Relaxed structures: YAlO3

The amount of P in YAlO3 was varied, by putting it in place of one O atom (next to 2 Al) in cells of 20 and 10 atoms. In each cell the atoms and the lattice relaxed.

P substituting for O (next to 2 Al) in YAlO3 (R3), 8.33% P, spin-polarized, relaxed in PBE (Quantum ESPRESSO):
20
Lattice="2.6491 4.5806 -0.2152 2.6144 -4.5607 0.0147 -2.2203 1.7825 -10.7358" pbc="T T T"
Al 2.892 1.656 -10.794
Al 0.255 3.186 -10.522
O 1.181 4.748 -9.831
O 1.196 1.676 -9.73
O 1.139 -1.346 -9.633
Y 0.327 0.213 -8.284
O 1.998 3.679 -6.687
O -0.178 1.788 -6.56
O 1.846 -0.047 -6.443
Y 2.996 1.814 -6.155
Al 0.504 3.375 -5.623
Al 0.317 0.416 -5.252
O 3.871 0.325 -4.621
O 1.231 1.928 -4.548
P 1.378 -1.24 -3.61
Y 2.519 1.2 -2.793
O 3.999 1.021 -1.123
O 1.971 2.834 -1.134
O 1.419 0.242 -0.954
Y 2.433 -1.681 -0.754

P substituting for O (next to 2 Al) in YAlO3 (R3), 16.7% P, spin-polarized, relaxed in PBE (Quantum ESPRESSO):
10
Lattice="2.7047 4.6431 -0.3999 2.6433 -4.6099 -0.0046 0.4296 3.3145 -5.6452" pbc="T T T"
Al 3.046 5.04 -5.721
O 3.989 0.358 -4.829
O 1.338 1.925 -4.712
P 4.204 3.409 -4.08
Y 2.727 1.242 -3.091
O 2.112 3.05 -1.395
O 4.172 1.166 -1.276
O 1.641 0.399 -1.16
Y 2.618 -1.565 -0.863
Al 0.153 0.041 -0.097
